Crystal record: In2Ga5As7 (P1)

The starting structure is that of GaAs (F-43m), with 2/7 of the Ga replaced by In in one ordered arrangement.

How was it computed?
r2SCAN: meta-GGA DFT (VASP), gave the structure
PBE: plane-wave DFT (VASP), relaxed for itself
PET-MAD-S 1.6: machine-learned potential, relaxed for itself

Computing times, on virtual CPUs of a shared server
Method | k-points | One run
r2SCAN (VASP) | 6×6×3 | not given
r2SCAN (GPAW) | 6×6×3 | 7.7 min on 8 CPUs
PBE (VASP) | 6×6×3 | not given
PET-MAD-S 1.6 | n/a | under 1 s on 1 CPU
One run is the wall time to compute the 14-atom cell from scratch, at fixed geometry with those k-points, plus any analysis of its bands, orbitals and charges, which differs between methods.

To within 0.02 Å, the relaxed crystal has the higher symmetry Cm. In a test of crystals so near a higher symmetry, about one in twenty had stopped over 1 meV per atom short of its minimum.

Where are the atoms?
Triclinic, P1 (No. 1), with a = 4.094 Å, b = 9.164 Å, c = 10.025 Å, α = 68.7°, β = 90.0°, γ = 77.1°
Ga (0.007, 0.986, 0.0035), (0.430, 0.139, 0.2797), (0.713, 0.574, 0.1480), (0.137, 0.727, 0.4267), (0.571, 0.858, 0.7149)
As (0.005, 0.991, 0.7555), (0.439, 0.121, 0.0406), (0.858, 0.284, 0.3027), (0.276, 0.448, 0.5979), (0.707, 0.586, 0.9004), (0.145, 0.710, 0.1864), (0.568, 0.863, 0.4655)
In (0.857, 0.288, 0.5632), (0.287, 0.426, 0.8648)

What is known of its stability?
At 0 K, PET-MAD-S 1.6 finds no imaginary vibration in a supercell of 56 atoms.

What does the calculation predict?
Property | Method and value
Band gap (eV) | r2SCAN gives 0.51, PBE gives 0.00
Formation energy (eV/atom) | r2SCAN gives −0.422, PBE gives −0.302, PET-MAD-S 1.6 gives −0.411
Volume per atom (Å³) | r2SCAN gives 24.29, PBE gives 25.35, PET-MAD-S 1.6 gives 24.35
Bulk modulus (GPa) | PET-MAD-S 1.6 gives 59

In r2SCAN the gap is direct; the valence edge is mainly As p; the conduction edge is mainly As s and Ga s. The tight-binding model GFN1-xTB has no result, as it failed a test of convergence.